Relaxed structures: V2NbTa2C5

Shear strain was applied to V2NbTa2C5 between [100] and [010]. The strain is the decrease of the right angle between them, in hundredths of a radian. Indices refer to the conventional cell of the ordered crystal (Cm). Only the atoms relaxed in the strained cells.

V2NbTa2C5 (Cm), +1.2% shear strain between [100] and [010], relaxed in PBE (GPAW):
10
Lattice="-0.0186 -3.0938 0 5.1467 1.5777 0.0007 1.4128 1.5553 6.597" pbc="T T T"
Ta 0.01 0.001 0.011
C 3.747 0.024 0.701
Nb 2.338 -1.536 1.424
C 0.889 0.011 2.035
V 4.76 0.043 2.65
C 3.281 1.566 3.301
V 1.773 -0.002 3.922
C 5.645 0.028 4.571
Ta 4.204 1.573 5.189
C 2.797 0.016 5.885

V2NbTa2C5 (Cm), +2.4% shear strain between [100] and [010], relaxed in PBE (GPAW):
10
Lattice="-0.0371 -3.0938 0 5.1559 1.6085 0.0007 1.4221 1.5637 6.597" pbc="T T T"
Ta 0.01 0.001 0.011
C 3.747 0.048 0.701
Nb 2.328 -1.526 1.424
C 0.889 0.021 2.035
V 4.761 0.085 2.65
C 3.29 1.585 3.301
V 1.772 -0.003 3.922
C 5.645 0.056 4.571
Ta 4.213 1.599 5.189
C 2.797 0.032 5.885

V2NbTa2C5 (Cm), +3.6% shear strain between [100] and [010], relaxed in PBE (GPAW):
10
Lattice="-0.0557 -3.0938 0 5.1652 1.6394 0.0007 1.4314 1.5721 6.597" pbc="T T T"
Ta 0.01 0.002 0.011
C 3.747 0.073 0.701
Nb 2.318 -1.514 1.424
C 0.888 0.032 2.035
V 4.761 0.126 2.649
C 3.299 1.604 3.301
V 1.772 -0.003 3.922
C 5.645 0.084 4.571
Ta 4.224 1.625 5.189
C 2.797 0.049 5.885
